Computed properties of BaMg2Zn2 (Cmmm)

BaMg2Zn2 was built from SrCa2Zn2 (Cmmm) by replacing Sr by Ba, then replacing Ca by Mg.

The DFT code relaxed the cell in r2SCAN, with the DFT code's soft PAW datasets, plane waves to 500 eV, Gaussian smearing of 0.1 eV. A copy was also relaxed with the hybrid HSE06 and PBEsol.

Computing times, on virtual CPUs of a shared AMD EPYC server
Method | k-points | One run
r2SCAN | 9×9×9 | 75 s on 1 CPU
PBEsol | 9×9×9 | 46 s on 1 CPU
r2SCAN+SOC | 9×9×9 | 1.9 min on 2 CPUs
HSE06 | 7×7×7 | 40 s on 4 CPUs
HSE12s | 7×7×7 | 45 s on 4 CPUs
One run is the wall time to compute the 5-atom cell from scratch, at fixed geometry with those k-points, plus any analysis of its bands, orbitals and charges, which differs between methods.

A machine-learned potential finds that this structure, once disturbed, distorts and gains at least 5 meV per atom. HSE06 tends to make a metal's bands too wide and its moments too large, so a GGA is often nearer to measurement. The density of states is a broadened average over interpolated bands, and can be 20% or more from the value at the Fermi level itself.

{"space_group": "Cmmm (No. 65)", "abc_angstrom": [4.079, 16.838, 3.78], "angles": [90, 90, 90], "sites": [["Mg", "4j", 0, 0.3361, 0.5], ["Zn", "4i", 0, 0.2038, 0], ["Ba", "2a", 0, 0, 0]]}

Formation energy (eV/atom): r2SCAN gives −0.059, HSE06 gives −0.053, PBEsol gives −0.057
Volume per atom (Å³): r2SCAN gives 25.96, HSE06 gives 26.29, PBEsol gives 25.18
Density of states at E_F (states/eV per atom): r2SCAN gives 0.55, HSE06 gives 0.46, PBEsol gives 0.59
Highest phonon at Γ (cm⁻¹): r2SCAN gives 211, HSE06 gives 202, PBEsol gives 212

It has no band gap in r2SCAN. It has none in HSE06 or HSE12s either. With 12×12×12 k-points in place of 9×9×9, r2SCAN gives a density of states at E_F of 0.60 states/eV per atom.

At 0 K, r2SCAN finds no imaginary vibration at the zone centre, though the machine-learned potential PET-OMat-S finds it unstable, with imaginary vibration in a supercell of 80 atoms (down to 83i cm⁻¹).